Computed properties of AgAuIn2Te4 (Fmm2)

AgAuIn2Te4 was modelled from AuInTe2 (I-42m) by replacing 50% of the Au by Ag in an ordered pattern.

We optimised the atoms and lattice with plane-wave r2SCAN in our DFT code, keeping the symmetry. We then ran the hybrid HSE06 (our DFT code) and PBEsol+SOC (VASP) on the result. For comparison we relaxed it with PBEsol (our DFT code).

Computing times, on virtual CPUs of a shared AMD EPYC server
Method | k-points | One run
r2SCAN (our DFT code) | 5×5×5 | 2.2 min on 1 CPU
PBEsol (our DFT code) | 5×5×5 | 78 s on 1 CPU
PBEsol+SOC (VASP) | 5×5×5 | not given
MS2 (GPAW) | 5×5×5 | not given
mBEEF (VASP) | 5×5×5 | not given
HSE06 (our DFT code) | 3×3×3 | 49 s on 2 CPUs
DD-r2SCANH (our DFT code) | 3×3×3 | 82 s on 2 CPUs
One run is the wall time to compute the 8-atom cell from scratch, at fixed geometry with those k-points, plus any analysis of its bands, orbitals and charges, which differs between methods. One run of DD-r2SCANH (our DFT code) leaves out the run for its permittivity.

Band gap (eV): r2SCAN gives 1.25, HSE06 gives 1.66, PBEsol gives 0.97, PBEsol+SOC gives 0.81
Formation energy (eV/atom): r2SCAN gives −0.323, PBEsol gives −0.156
Volume per atom (Å³): r2SCAN gives 35.21, PBEsol gives 33.16
Mean static permittivity: r2SCAN gives 10.4
Bulk modulus (GPa): PBEsol gives 17
Harmonic-mean electron mass (m_e): r2SCAN gives 0.247, PBEsol gives 0.202
Harmonic-mean hole mass (m_e): r2SCAN gives 0.58, PBEsol gives 0.51

In r2SCAN the gap is indirect; the valence edge is mainly Te p; the conduction edge is mainly In s and Te p.

At 0 K, r2SCAN finds no imaginary vibration at the zone centre, though PBEsol in the program VASP finds almost no stiffness against one strain. Its r2SCAN energy of mixing from AuInTe2 and AgInTe2 in the I-42m structure is −5 meV/atom.

The crystal is orthorhombic (Fmm2). Its primitive cell in extended XYZ format, in Å:
8
Lattice="-6.3265 -0.0385 0 0.0385 6.3265 0 3.144 -3.144 -7.0383" pbc="T T T"
In 0.019 3.163 -3.492
In -3.163 -0.019 -3.492
Te -1.818 1.818 -1.737
Te -1.35 -1.35 -5.225
Te -4.47 4.47 -1.737
Te 1.35 1.35 -5.225
Ag -3.144 3.144 -5.733
Au 0 0 -1.512

In has 4 Te at 2.84 to 2.88 Å.